Relaxed structures: LuCoO3

Films of LuCoO3 with (100) faces were cut to different thicknesses. Each has the bulk's composition, and bare surfaces. The in-plane lattice was held at the bulk's, and all atoms relaxed.

LuCoO3 (Pnma), relaxed in r2SCAN (VASP):
{"group": "Pnma", "cell": {"a": 5.423, "b": 7.284, "c": 5.052}, "sites": [["Co", "4a", 0, 0, 0], ["Lu", "4c", 0.0773, 0.25, 0.4767], ["O", "4c", 0.0329, 0.75, 0.1085], ["O", "8d", 0.1964, 0.5532, 0.6885]]}

LuCoO3 (Pnma), relaxed in PBEsol (VASP):
{"group": "Pnma", "cell": {"a": 5.424, "b": 7.233, "c": 5.004}, "sites": [["Co", "4a", 0, 0, 0], ["Lu", "4c", 0.0807, 0.25, 0.4746], ["O", "4c", 0.033, 0.75, 0.1103], ["O", "8d", 0.1956, 0.5533, 0.6861]]}

The (100) surface of LuCoO3 (Pnma), 5.4 Å film, relaxed in r2SCAN (VASP):
20
Lattice="7.2851 0 0 0 5.0522 0 0 0 17.8336" pbc="T T F"
O 3.793 4.124 6.611
O 7.135 4.124 6.611
Lu 1.821 4.915 7.191
O 5.464 2.074 7.425
Co 3.722 2.641 7.701
Co 7.205 2.641 7.701
Lu 5.464 4.936 7.782
O 1.821 2.956 7.856
O 0.37 0.951 8.522
O 3.272 0.951 8.522
O 4.013 3.478 9.311
O 6.915 3.478 9.311
O 5.464 0.43 9.978
Co 0.08 0.115 10.132
Co 3.563 0.115 10.132
Lu 1.821 2.41 10.052
O 1.821 4.6 10.409
Lu 5.464 2.389 10.643
O 0.151 1.598 11.223
O 3.492 1.598 11.223

The (100) surface of LuCoO3 (Pnma), 5.4 Å film, relaxed in PBEsol (VASP):
20
Lattice="7.2329 0 0 0 5.0034 0 0 0 17.8336" pbc="T T F"
O 3.758 4.053 6.594
O 7.091 4.053 6.594
Lu 1.808 4.881 7.142
O 5.425 2.063 7.391
Co 3.697 2.612 7.713
Co 7.152 2.612 7.713
Lu 5.425 4.901 7.761
O 1.808 2.978 7.929
O 0.357 0.934 8.467
O 3.259 0.934 8.467
O 3.973 3.436 9.366
O 6.876 3.436 9.366
O 5.425 0.476 9.905
Co 0.081 0.11 10.12
Co 3.536 0.11 10.12
Lu 1.808 2.399 10.073
O 1.808 4.565 10.442
Lu 5.425 2.379 10.692
O 0.142 1.552 11.24
O 3.474 1.552 11.24

The (100) surface of LuCoO3 (Pnma), 8.1 Å film, relaxed in r2SCAN (VASP):
30
Lattice="7.2851 0 0 0 5.0522 0 0 0 20.5457" pbc="T T F"
O 3.823 4.259 6.644
O 7.105 4.259 6.644
Lu 1.821 5.028 7.23
O 5.464 2.151 7.354
Co 3.746 2.719 7.635
Co 7.182 2.719 7.635
O 1.821 2.941 7.623
Lu 5.464 0.018 7.862
O 0.378 0.992 8.635
O 3.264 0.992 8.635
O 4.006 3.472 9.28
O 6.921 3.472 9.28
Lu 1.821 2.388 9.807
O 5.464 0.555 10.083
Co 0 0 10.273
Co 3.643 0 10.273
O 1.821 4.497 10.463
Lu 5.464 2.664 10.739
O 0.364 1.58 11.265
O 3.279 1.58 11.265
O 4.021 4.06 11.911
O 6.907 4.06 11.911
Lu 1.821 5.034 12.683
O 5.464 2.111 12.923
Co 0.103 2.333 12.911
Co 3.539 2.333 12.911
O 1.821 2.901 13.192
Lu 5.464 0.024 13.316
O 0.18 0.794 13.902
O 3.463 0.794 13.902

The (100) surface of LuCoO3 (Pnma), 8.1 Å film, relaxed in PBEsol (VASP):
30
Lattice="7.2329 0 0 0 5.0034 0 0 0 20.5457" pbc="T T F"
O 3.799 4.194 6.638
O 7.051 4.194 6.638
Lu 1.808 4.973 7.205
O 5.425 2.105 7.333
Co 3.732 2.666 7.63
Co 7.117 2.666 7.63
O 1.808 2.878 7.588
Lu 5.425 4.988 7.883
O 0.372 0.959 8.622
O 3.245 0.959 8.622
O 3.978 3.428 9.29
O 6.872 3.428 9.29
Lu 1.808 2.348 9.777
O 5.425 0.568 10.081
Co 0 0 10.273
Co 3.616 0 10.273
O 1.808 4.436 10.464
Lu 5.425 2.655 10.768
O 0.361 1.576 11.256
O 3.255 1.576 11.256
O 3.988 4.045 11.924
O 6.861 4.045 11.924
Lu 1.808 0.015 12.663
Co 0.116 2.337 12.916
Co 3.501 2.337 12.916
O 5.425 2.125 12.958
O 1.808 2.898 13.213
Lu 5.425 0.031 13.341
O 0.182 0.809 13.907
O 3.434 0.809 13.907

The (100) surface of LuCoO3 (Pnma), 10.8 Å film, relaxed in r2SCAN (VASP):
40
Lattice="7.2851 0 0 0 5.0522 0 0 0 23.2578" pbc="T T F"
O 3.812 4.215 6.651
O 7.116 4.215 6.651
O 5.464 2.118 7.345
Lu 1.821 4.966 7.264
O 1.821 2.875 7.632
Co 3.746 2.677 7.651
Co 7.182 2.677 7.651
Lu 5.464 5.033 7.833
O 0.369 0.963 8.638
O 3.274 0.963 8.638
O 4.011 3.426 9.298
O 6.917 3.426 9.298
Lu 1.821 2.336 9.84
O 5.464 0.529 10.026
Co 3.658 5.034 10.243
Co 7.27 5.034 10.243
O 1.821 4.477 10.365
Lu 5.464 2.587 10.754
O 0.385 1.537 11.342
O 3.257 1.537 11.342
O 4.028 4.063 11.916
O 6.9 4.063 11.916
Lu 1.821 0.061 12.503
O 5.464 1.95 12.893
Co 0.016 2.508 13.015
Co 3.627 2.508 13.015
O 1.821 3.055 13.232
Lu 5.464 4.862 13.418
O 0.368 0.9 13.96
O 3.274 0.9 13.96
O 4.012 3.489 14.62
O 6.916 3.489 14.62
Lu 1.821 2.507 15.425
Co 0.104 0.151 15.607
Co 3.539 0.151 15.607
O 5.464 0.349 15.626
O 1.821 4.644 15.912
Lu 5.464 2.44 15.994
O 0.169 1.689 16.607
O 3.473 1.689 16.607

The (100) surface of LuCoO3 (Pnma), 10.8 Å film, relaxed in PBEsol (VASP):
40
Lattice="7.2329 0 0 0 5.0034 0 0 0 23.2578" pbc="T T F"
O 3.784 4.167 6.639
O 7.065 4.167 6.639
Lu 1.808 4.926 7.235
O 5.425 2.095 7.321
O 1.808 2.829 7.597
Co 3.729 2.646 7.65
Co 7.121 2.646 7.65
Lu 5.425 4.976 7.83
O 0.36 0.946 8.621
O 3.257 0.946 8.621
O 3.975 3.386 9.317
O 6.874 3.386 9.317
Lu 1.808 2.309 9.812
O 5.425 0.545 10.003
Co 3.639 4.99 10.233
Co 7.21 4.99 10.233
O 1.808 4.43 10.347
Lu 5.425 2.576 10.786
O 0.384 1.543 11.337
O 3.232 1.543 11.337
O 4.001 4.045 11.921
O 6.849 4.045 11.921
Lu 1.808 0.074 12.472
O 5.425 1.929 12.911
Co 0.023 2.488 13.025
Co 3.594 2.488 13.025
O 1.808 3.047 13.255
Lu 5.425 4.81 13.445
O 0.359 0.884 13.941
O 3.258 0.884 13.941
O 3.976 3.447 14.637
O 6.873 3.447 14.637
Lu 1.808 2.474 15.428
Co 0.112 0.144 15.608
Co 3.504 0.144 15.608
O 5.425 0.327 15.661
O 1.808 4.597 15.937
Lu 5.425 2.424 16.023
O 0.168 1.665 16.619
O 3.449 1.665 16.619
